Relaxed structures: Ca3PbS4

Hydrostatic pressure was applied to Ca3PbS4. The atoms and the lattice relaxed at each pressure.

Ca3PbS4 (P4/mmm), relaxed in r2SCAN (our DFT code):
{"group": "P4/mmm", "cell": {"a": 4.087, "c": 11.557}, "sites": [["Ca", "1a", 0, 0, 0], ["Ca", "2h", 0.5, 0.5, 0.2473], ["Pb", "1b", 0, 0, 0.5], ["S", "1c", 0.5, 0.5, 0], ["S", "1d", 0.5, 0.5, 0.5], ["S", "2g", 0, 0, 0.2438]]}

Ca3PbS4 (P4/mmm), relaxed in MS1 (VASP):
{"group": "P4/mmm", "cell": {"a": 4.11, "c": 11.632}, "sites": [["Ca", "1a", 0, 0, 0], ["Ca", "2h", 0.5, 0.5, 0.2472], ["Pb", "1b", 0, 0, 0.5], ["S", "1c", 0.5, 0.5, 0], ["S", "1d", 0.5, 0.5, 0.5], ["S", "2g", 0, 0, 0.2443]]}

Ca3PbS4 (P4/mmm), at 2 GPa, relaxed in r2SCAN (our DFT code):
{"group": "P4/mmm", "cell": {"a": 4.045, "c": 11.439}, "sites": [["Ca", "1a", 0, 0, 0], ["Ca", "2h", 0.5, 0.5, 0.2475], ["Pb", "1b", 0, 0, 0.5], ["S", "1c", 0.5, 0.5, 0], ["S", "1d", 0.5, 0.5, 0.5], ["S", "2g", 0, 0, 0.2438]]}

Ca3PbS4 (P4/mmm), at 2 GPa, relaxed in PBEsol (our DFT code):
{"group": "P4/mmm", "cell": {"a": 4.001, "c": 11.314}, "sites": [["Ca", "1a", 0, 0, 0], ["Ca", "2h", 0.5, 0.5, 0.2476], ["Pb", "1b", 0, 0, 0.5], ["S", "1c", 0.5, 0.5, 0], ["S", "1d", 0.5, 0.5, 0.5], ["S", "2g", 0, 0, 0.2438]]}

Ca3PbS4 (P4/mmm), at 2 GPa, relaxed in MS1 (VASP):
{"group": "P4/mmm", "cell": {"a": 4.066, "c": 11.505}, "sites": [["Ca", "1a", 0, 0, 0], ["Ca", "2h", 0.5, 0.5, 0.248], ["Pb", "1b", 0, 0, 0.5], ["S", "1c", 0.5, 0.5, 0], ["S", "1d", 0.5, 0.5, 0.5], ["S", "2g", 0, 0, 0.2445]]}

Ca3PbS4 (P4/mmm), at 4 GPa, relaxed in r2SCAN (our DFT code):
{"group": "P4/mmm", "cell": {"a": 4.008, "c": 11.333}, "sites": [["Ca", "1a", 0, 0, 0], ["Ca", "2h", 0.5, 0.5, 0.2476], ["Pb", "1b", 0, 0, 0.5], ["S", "1c", 0.5, 0.5, 0], ["S", "1d", 0.5, 0.5, 0.5], ["S", "2g", 0, 0, 0.2438]]}

Ca3PbS4 (P4/mmm), at 4 GPa, relaxed in PBEsol (our DFT code):
{"group": "P4/mmm", "cell": {"a": 3.965, "c": 11.212}, "sites": [["Ca", "1a", 0, 0, 0], ["Ca", "2h", 0.5, 0.5, 0.2477], ["Pb", "1b", 0, 0, 0.5], ["S", "1c", 0.5, 0.5, 0], ["S", "1d", 0.5, 0.5, 0.5], ["S", "2g", 0, 0, 0.2438]]}

Ca3PbS4 (P4/mmm), at 4 GPa, relaxed in MS1 (VASP):
{"group": "P4/mmm", "cell": {"a": 4.028, "c": 11.397}, "sites": [["Ca", "1a", 0, 0, 0], ["Ca", "2h", 0.5, 0.5, 0.2484], ["Pb", "1b", 0, 0, 0.5], ["S", "1c", 0.5, 0.5, 0], ["S", "1d", 0.5, 0.5, 0.5], ["S", "2g", 0, 0, 0.2446]]}

Ca3PbS4 (P4/mmm), at 6 GPa, relaxed in r2SCAN (our DFT code):
{"group": "P4/mmm", "cell": {"a": 3.975, "c": 11.239}, "sites": [["Ca", "1a", 0, 0, 0], ["Ca", "2h", 0.5, 0.5, 0.2477], ["Pb", "1b", 0, 0, 0.5], ["S", "1c", 0.5, 0.5, 0], ["S", "1d", 0.5, 0.5, 0.5], ["S", "2g", 0, 0, 0.2438]]}

Ca3PbS4 (P4/mmm), at 6 GPa, relaxed in PBEsol (our DFT code):
{"group": "P4/mmm", "cell": {"a": 3.933, "c": 11.12}, "sites": [["Ca", "1a", 0, 0, 0], ["Ca", "2h", 0.5, 0.5, 0.2478], ["Pb", "1b", 0, 0, 0.5], ["S", "1c", 0.5, 0.5, 0], ["S", "1d", 0.5, 0.5, 0.5], ["S", "2g", 0, 0, 0.2437]]}

Ca3PbS4 (P4/mmm), at 6 GPa, relaxed in MS1 (VASP):
{"group": "P4/mmm", "cell": {"a": 3.994, "c": 11.302}, "sites": [["Ca", "1a", 0, 0, 0], ["Ca", "2h", 0.5, 0.5, 0.2486], ["Pb", "1b", 0, 0, 0.5], ["S", "1c", 0.5, 0.5, 0], ["S", "1d", 0.5, 0.5, 0.5], ["S", "2g", 0, 0, 0.2446]]}

Ca3PbS4 (P4/mmm), at 8 GPa, relaxed in r2SCAN (our DFT code):
{"group": "P4/mmm", "cell": {"a": 3.945, "c": 11.154}, "sites": [["Ca", "1a", 0, 0, 0], ["Ca", "2h", 0.5, 0.5, 0.2478], ["Pb", "1b", 0, 0, 0.5], ["S", "1c", 0.5, 0.5, 0], ["S", "1d", 0.5, 0.5, 0.5], ["S", "2g", 0, 0, 0.2438]]}

Ca3PbS4 (P4/mmm), at 8 GPa, relaxed in PBEsol (our DFT code):
{"group": "P4/mmm", "cell": {"a": 3.903, "c": 11.037}, "sites": [["Ca", "1a", 0, 0, 0], ["Ca", "2h", 0.5, 0.5, 0.2479], ["Pb", "1b", 0, 0, 0.5], ["S", "1c", 0.5, 0.5, 0], ["S", "1d", 0.5, 0.5, 0.5], ["S", "2g", 0, 0, 0.2437]]}

Ca3PbS4 (P4/mmm), at 8 GPa, relaxed in MS1 (VASP):
{"group": "P4/mmm", "cell": {"a": 3.963, "c": 11.215}, "sites": [["Ca", "1a", 0, 0, 0], ["Ca", "2h", 0.5, 0.5, 0.2488], ["Pb", "1b", 0, 0, 0.5], ["S", "1c", 0.5, 0.5, 0], ["S", "1d", 0.5, 0.5, 0.5], ["S", "2g", 0, 0, 0.2446]]}
